Relaxed structures: Cs2CuBrCl6

Shear strain was applied to Cs2CuBrCl6 between [001] and [100]. The strain is the decrease of the right angle between them, in hundredths of a radian. Indices refer to the conventional cell of the ordered crystal (I4/mmm). Only the atoms relaxed in the strained cells.

Cs2CuBrCl6 (I4/mmm), relaxed in PBEsol (GPAW):
{"group": "I4/mmm", "cell": {"a": 7.45, "c": 10.463}, "sites": [["Br", "2b", 0, 0, 0.5], ["Cl", "4e", 0, 0, 0.2721], ["Cl", "8h", 0.2081, 0.2081, 0], ["Cs", "4d", 0, 0.5, 0.25], ["Cu", "2a", 0, 0, 0]]}

Cs2CuBrCl6 (I4/mmm), +1.5% shear strain between [001] and [100], relaxed in HSE06 (VASP):
{"group": "C2/m", "cell": {"a": 13.324, "b": 7.703, "c": 7.703, "beta": 124.45}, "sites": [["Br", "2d", 0, 0.5, 0.5], ["Cl", "4i", 0.2157, 0.5, 0.7132], ["Cl", "8j", 0.0015, 0.1992, 0.8023], ["Cs", "4i", 0.2498, 0.5, 0.25], ["Cu", "2a", 0, 0, 0]]}

Cs2CuBrCl6 (I4/mmm), +1.5% shear strain between [001] and [100], relaxed in PBEsol (GPAW):
{"group": "C2/m", "cell": {"a": 12.754, "b": 7.45, "c": 7.45, "beta": 124.88}, "sites": [["Br", "2d", 0, 0.5, 0.5], ["Cl", "4i", 0.2279, 0.5, 0.7272], ["Cl", "8j", 0.0009, 0.2081, 0.7928], ["Cs", "4i", 0.2499, 0.5, 0.2504], ["Cu", "2a", 0, 0, 0]]}

Cs2CuBrCl6 (I4/mmm), +1.5% shear strain between [001] and [100], relaxed in r2SCAN (VASP):
{"group": "C2/m", "cell": {"a": 12.982, "b": 7.588, "c": 7.588, "beta": 124.91}, "sites": [["Br", "2d", 0, 0.5, 0.5], ["Cl", "4i", 0.2243, 0.5, 0.7237], ["Cl", "8j", 0.0011, 0.2039, 0.7972], ["Cs", "4i", 0.2499, 0.5, 0.2506], ["Cu", "2a", 0, 0, 0]]}

Cs2CuBrCl6 (I4/mmm), +3% shear strain between [001] and [100], relaxed in HSE06 (VASP):
{"group": "C2/m", "cell": {"a": 13.23, "b": 7.703, "c": 7.703, "beta": 123.87}, "sites": [["Br", "2d", 0, 0.5, 0.5], ["Cl", "4i", 0.2157, 0.5, 0.7069], ["Cl", "8j", 0.0043, 0.1993, 0.805], ["Cs", "4i", 0.2491, 0.5, 0.2492], ["Cu", "2a", 0, 0, 0]]}

Cs2CuBrCl6 (I4/mmm), +3% shear strain between [001] and [100], relaxed in PBEsol (GPAW):
{"group": "C2/m", "cell": {"a": 12.663, "b": 7.45, "c": 7.451, "beta": 124.31}, "sites": [["Br", "2d", 0, 0.5, 0.5], ["Cl", "4i", 0.2279, 0.5, 0.7253], ["Cl", "8j", 0.0022, 0.2081, 0.794], ["Cs", "4i", 0.2495, 0.5, 0.2502], ["Cu", "2a", 0, 0, 0]]}

Cs2CuBrCl6 (I4/mmm), +3% shear strain between [001] and [100], relaxed in r2SCAN (VASP):
{"group": "C2/m", "cell": {"a": 12.889, "b": 7.588, "c": 7.589, "beta": 124.33}, "sites": [["Br", "2d", 0, 0.5, 0.5], ["Cl", "4i", 0.2243, 0.5, 0.7225], ["Cl", "8j", 0.0024, 0.2039, 0.7985], ["Cs", "4i", 0.2495, 0.5, 0.2508], ["Cu", "2a", 0, 0, 0]]}

Cs2CuBrCl6 (I4/mmm), +4.5% shear strain between [001] and [100], relaxed in HSE06 (VASP):
{"group": "C2/m", "cell": {"a": 13.135, "b": 7.703, "c": 7.705, "beta": 123.29}, "sites": [["Br", "2d", 0, 0.5, 0.5], ["Cl", "4i", 0.2158, 0.5, 0.696], ["Cl", "8j", 0.0082, 0.1992, 0.8091], ["Cs", "4i", 0.2475, 0.5, 0.2469], ["Cu", "2a", 0, 0, 0]]}

Cs2CuBrCl6 (I4/mmm), +4.5% shear strain between [001] and [100], relaxed in PBEsol (GPAW):
{"group": "C2/m", "cell": {"a": 12.572, "b": 7.45, "c": 7.452, "beta": 123.73}, "sites": [["Br", "2d", 0, 0.5, 0.5], ["Cl", "4i", 0.2279, 0.5, 0.7239], ["Cl", "8j", 0.0034, 0.2082, 0.7952], ["Cs", "4i", 0.249, 0.5, 0.25], ["Cu", "2a", 0, 0, 0]]}

Cs2CuBrCl6 (I4/mmm), +4.5% shear strain between [001] and [100], relaxed in r2SCAN (VASP):
{"group": "C2/m", "cell": {"a": 12.797, "b": 7.588, "c": 7.59, "beta": 123.76}, "sites": [["Br", "2d", 0, 0.5, 0.5], ["Cl", "4i", 0.2244, 0.5, 0.7218], ["Cl", "8j", 0.0034, 0.204, 0.7994], ["Cs", "4i", 0.2489, 0.5, 0.2507], ["Cu", "2a", 0, 0, 0]]}
